Relaxed structures: NbC

In NbC, a fraction x of the Nb atoms was replaced by Co. Every composition used one cell of 8 atoms with 4 of these sites, and the atoms and the lattice relaxed.

NbC (Fm-3m), relaxed in MS-B86bl (VASP):
{"group": "Fm-3m", "cell": {"a": 4.473}, "sites": [["C", "4b", 0, 0, 0.5], ["Nb", "4a", 0, 0, 0]]}

Nb3CoC4 (Pm-3m), spin-polarized, unstable to distortion according to a learned potential, relaxed in PBEsol (our DFT code):
{"group": "Pm-3m", "cell": {"a": 4.378}, "sites": [["C", "1a", 0, 0, 0], ["C", "3c", 0, 0.5, 0.5], ["Co", "1b", 0.5, 0.5, 0.5], ["Nb", "3d", 0, 0, 0.5]]}

Nb3CoC4 (Pm-3m), spin-polarized, unstable to distortion according to a learned potential, relaxed in HSE06 (our DFT code):
{"group": "Pm-3m", "cell": {"a": 4.398}, "sites": [["C", "1a", 0, 0, 0], ["C", "3c", 0, 0.5, 0.5], ["Co", "1b", 0.5, 0.5, 0.5], ["Nb", "3d", 0, 0, 0.5]]}

NbCoC2 (P4/mmm), relaxed in r2SCAN (our DFT code):
{"group": "P4/mmm", "cell": {"a": 3.059, "c": 4.26}, "sites": [["C", "1a", 0, 0, 0], ["C", "1d", 0.5, 0.5, 0.5], ["Co", "1b", 0, 0, 0.5], ["Nb", "1c", 0.5, 0.5, 0]]}

NbCoC2 (P4/mmm), relaxed in PBEsol (our DFT code):
{"group": "P4/mmm", "cell": {"a": 3.035, "c": 4.232}, "sites": [["C", "1a", 0, 0, 0], ["C", "1d", 0.5, 0.5, 0.5], ["Co", "1b", 0, 0, 0.5], ["Nb", "1c", 0.5, 0.5, 0]]}

NbCoC2 (P4/mmm), relaxed in WC (Quantum ESPRESSO):
{"group": "P4/mmm", "cell": {"a": 3.041, "c": 4.239}, "sites": [["C", "1a", 0, 0, 0], ["C", "1d", 0.5, 0.5, 0.5], ["Co", "1b", 0, 0, 0.5], ["Nb", "1c", 0.5, 0.5, 0]]}

NbCoC2 (P4/mmm), relaxed in MS-B86bl (VASP):
{"group": "P4/mmm", "cell": {"a": 3.058, "c": 4.261}, "sites": [["C", "1a", 0, 0, 0], ["C", "1d", 0.5, 0.5, 0.5], ["Co", "1b", 0, 0, 0.5], ["Nb", "1c", 0.5, 0.5, 0]]}

NbCoC2 (P4/mmm), relaxed in HSE06 (our DFT code):
{"group": "P4/mmm", "cell": {"a": 3.05, "c": 4.232}, "sites": [["C", "1a", 0, 0, 0], ["C", "1d", 0.5, 0.5, 0.5], ["Co", "1b", 0, 0, 0.5], ["Nb", "1c", 0.5, 0.5, 0]]}

NbCo3C4 (Pm-3m), unstable to distortion according to a learned potential, relaxed in PBEsol (our DFT code):
{"group": "Pm-3m", "cell": {"a": 4.125}, "sites": [["C", "1b", 0.5, 0.5, 0.5], ["C", "3d", 0, 0, 0.5], ["Co", "3c", 0, 0.5, 0.5], ["Nb", "1a", 0, 0, 0]]}

NbCo3C4 (Pm-3m), unstable to distortion according to a learned potential, relaxed in HSE06 (our DFT code):
{"group": "Pm-3m", "cell": {"a": 4.134}, "sites": [["C", "1b", 0.5, 0.5, 0.5], ["C", "3d", 0, 0, 0.5], ["Co", "3c", 0, 0.5, 0.5], ["Nb", "1a", 0, 0, 0]]}

CoC (Fm-3m), relaxed in r2SCAN (our DFT code):
{"group": "Fm-3m", "cell": {"a": 3.982}, "sites": [["C", "4b", 0, 0, 0.5], ["Co", "4a", 0, 0, 0]]}

CoC (Fm-3m), relaxed in PBEsol (our DFT code):
{"group": "Fm-3m", "cell": {"a": 3.96}, "sites": [["C", "4b", 0, 0, 0.5], ["Co", "4a", 0, 0, 0]]}

CoC (Fm-3m), relaxed in WC (Quantum ESPRESSO):
{"group": "Fm-3m", "cell": {"a": 3.968}, "sites": [["C", "4b", 0, 0, 0.5], ["Co", "4a", 0, 0, 0]]}

CoC (Fm-3m), relaxed in MS-B86bl (VASP):
{"group": "Fm-3m", "cell": {"a": 3.986}, "sites": [["C", "4b", 0, 0, 0.5], ["Co", "4a", 0, 0, 0]]}

CoC (Fm-3m), relaxed in HSE06 (our DFT code):
{"group": "Fm-3m", "cell": {"a": 3.954}, "sites": [["C", "4b", 0, 0, 0.5], ["Co", "4a", 0, 0, 0]]}
